Relaxed structures: LiZrRhSn

In LiZrRhSn, every Sn atom was replaced by Si or Pb. Each began in the structure of LiZrRhSn, and the atoms and the lattice relaxed within its symmetry.

LiZrRhSn (F-43m), relaxed in BEEF-vdW (VASP):
{"group": "F-43m", "cell": {"a": 6.491}, "sites": [["Li", "4a", 0, 0, 0], ["Rh", "4b", 0, 0, 0.5], ["Sn", "4d", 0.25, 0.25, 0.75], ["Zr", "4c", 0.25, 0.25, 0.25]]}

LiZrRhSn (F-43m), relaxed in MS2 (GPAW):
{"group": "F-43m", "cell": {"a": 6.419}, "sites": [["Li", "4a", 0, 0, 0], ["Rh", "4b", 0, 0, 0.5], ["Sn", "4d", 0.25, 0.25, 0.75], ["Zr", "4c", 0.25, 0.25, 0.25]]}

LiZrRhSi (F-43m), relaxed in LDA (GPAW):
{"group": "F-43m", "cell": {"a": 6.084}, "sites": [["Li", "4a", 0, 0, 0], ["Rh", "4b", 0, 0, 0.5], ["Si", "4d", 0.25, 0.25, 0.75], ["Zr", "4c", 0.25, 0.25, 0.25]]}

LiZrRhSi (F-43m), relaxed in BEEF-vdW (VASP):
{"group": "F-43m", "cell": {"a": 6.19}, "sites": [["Li", "4a", 0, 0, 0], ["Rh", "4b", 0, 0, 0.5], ["Si", "4d", 0.25, 0.25, 0.75], ["Zr", "4c", 0.25, 0.25, 0.25]]}

LiZrRhSi (F-43m), relaxed in MS2 (GPAW):
{"group": "F-43m", "cell": {"a": 6.154}, "sites": [["Li", "4a", 0, 0, 0], ["Rh", "4b", 0, 0, 0.5], ["Si", "4d", 0.25, 0.25, 0.75], ["Zr", "4c", 0.25, 0.25, 0.25]]}

LiZrRhPb (F-43m), relaxed in LDA (GPAW):
{"group": "F-43m", "cell": {"a": 6.423}, "sites": [["Li", "4a", 0, 0, 0], ["Pb", "4d", 0.25, 0.25, 0.75], ["Rh", "4b", 0, 0, 0.5], ["Zr", "4c", 0.25, 0.25, 0.25]]}

LiZrRhPb (F-43m), relaxed in BEEF-vdW (VASP):
{"group": "F-43m", "cell": {"a": 6.59}, "sites": [["Li", "4a", 0, 0, 0], ["Pb", "4d", 0.25, 0.25, 0.75], ["Rh", "4b", 0, 0, 0.5], ["Zr", "4c", 0.25, 0.25, 0.25]]}

LiZrRhPb (F-43m), relaxed in MS2 (GPAW):
{"group": "F-43m", "cell": {"a": 6.495}, "sites": [["Li", "4a", 0, 0, 0], ["Pb", "4d", 0.25, 0.25, 0.75], ["Rh", "4b", 0, 0, 0.5], ["Zr", "4c", 0.25, 0.25, 0.25]]}

LiZrRhPb (F-43m), held on the lattice of LiZrRhSn, relaxed in r2SCAN (VASP):
{"group": "F-43m", "cell": {"a": 6.442}, "sites": [["Li", "4a", 0, 0, 0], ["Pb", "4d", 0.25, 0.25, 0.75], ["Rh", "4b", 0, 0, 0.5], ["Zr", "4c", 0.25, 0.25, 0.25]]}

LiZrRhPb (F-43m), held on the lattice of LiZrRhSn, relaxed in PBEsol (VASP):
{"group": "F-43m", "cell": {"a": 6.397}, "sites": [["Li", "4a", 0, 0, 0], ["Pb", "4d", 0.25, 0.25, 0.75], ["Rh", "4b", 0, 0, 0.5], ["Zr", "4c", 0.25, 0.25, 0.25]]}

LiZrRhPb (F-43m), held on the lattice of LiZrRhSn, relaxed in LDA (GPAW):
{"group": "F-43m", "cell": {"a": 6.344}, "sites": [["Li", "4a", 0, 0, 0], ["Pb", "4d", 0.25, 0.25, 0.75], ["Rh", "4b", 0, 0, 0.5], ["Zr", "4c", 0.25, 0.25, 0.25]]}

LiZrRhPb (F-43m), held on the lattice of LiZrRhSn, relaxed in BEEF-vdW (VASP):
{"group": "F-43m", "cell": {"a": 6.491}, "sites": [["Li", "4a", 0, 0, 0], ["Pb", "4d", 0.25, 0.25, 0.75], ["Rh", "4b", 0, 0, 0.5], ["Zr", "4c", 0.25, 0.25, 0.25]]}

LiZrRhPb (F-43m), held on the lattice of LiZrRhSn, relaxed in MS2 (GPAW):
{"group": "F-43m", "cell": {"a": 6.419}, "sites": [["Li", "4a", 0, 0, 0], ["Pb", "4d", 0.25, 0.25, 0.75], ["Rh", "4b", 0, 0, 0.5], ["Zr", "4c", 0.25, 0.25, 0.25]]}
